Relaxed structures: Ge3N4

One point defect at a time was put into Ge3N4: N vacancy; Ge vacancy; F interstitial. The perfect cell has 28 atoms. Its lattice was held, and the atoms relaxed.

A neutral F interstitial in Ge3N4 (I-43d), 28-atom cell, spin-polarized, relaxed in PBEsol (GPAW):
{"group": "P-4", "cell": {"a": 6.838, "c": 6.838}, "sites": [["F", "1c", 0.5, 0.5, 0], ["Ge", "1a", 0, 0, 0], ["Ge", "1d", 0.5, 0.5, 0.5], ["Ge", "2g", 0, 0.5, 0.7378], ["Ge", "4h", 0.1247, 0.2502, 0.3728], ["Ge", "4h", 0.2502, 0.6234, 0.1184], ["N", "4h", 0.0298, 0.7809, 0.1549], ["N", "4h", 0.0312, 0.7226, 0.5908], ["N", "4h", 0.1951, 0.4538, 0.9088], ["N", "4h", 0.2802, 0.4701, 0.3432]]}
